Crystal record: ScTaO4 (I-4m2)

The starting structure is that of TiO2 (I4_1/amd), with Ti replaced by equal parts of Sc and Ta in one ordered arrangement.

How was it computed?
The geometry is from PBE (VASP, 520 eV cutoff) under symmetry constraints. Single-point runs followed with LAK (VASP). Values from the machine-learned potential MACE-MPA-0 and WC (GPAW) follow a separate relaxation.

Computing times, on virtual CPUs of a shared server
Method | k-points | One run
PBE (VASP) | 10×10×10 | not given
WC (GPAW) | 10×10×10 | 2.2 min on 4 CPUs
LAK (VASP) | 10×10×10 | not given
MACE-MPA-0 | n/a | under 1 s on 1 CPU
One run is the wall time to compute the 6-atom cell from scratch, at fixed geometry with those k-points, plus any analysis of its bands, orbitals and charges, which differs between methods.

In PBE, the valence edge lies off the points of symmetry and was only roughly located, which at times puts the hole mass 10% or more off.

Where are the atoms?
The crystal is tetragonal (I-4m2). Its primitive cell in POSCAR format:
ScTaO4
1.0
0 -3.9536 0
-3.9536 0 0
1.9768 -1.9768 -5.1821
O Sc Ta
4 1 1
Direct
0.9418 0.5582 0.1164
0.2184 0.7816 0.5633
0.5582 0.9418 0.8836
0.7816 0.2184 0.4367
0 0 0
0.75 0.75 0.5

Sc has 6 O at 2.07 to 2.26 Å; Ta has 6 O at 1.99 to 2.00 Å.

What does the calculation predict?
Property | Method and value
Band gap (eV) | PBE gives 2.71, LAK gives 3.37, WC gives 2.67
Formation energy (eV/atom) | PBE gives −3.199, MACE-MPA-0 gives −3.368, WC gives −3.234
Volume per atom (Å³) | PBE gives 13.50, MACE-MPA-0 gives 13.51, WC gives 13.09
Bulk modulus (GPa) | MACE-MPA-0 gives 165
Harmonic-mean hole mass (m_e) | PBE gives 1.91

In PBE the gap is indirect; the valence edge is mainly O p; the conduction edge is mainly Ta d.

What is known of its stability?
At 0 K, MACE-MPA-0 finds no imaginary vibration in a supercell of 48 atoms.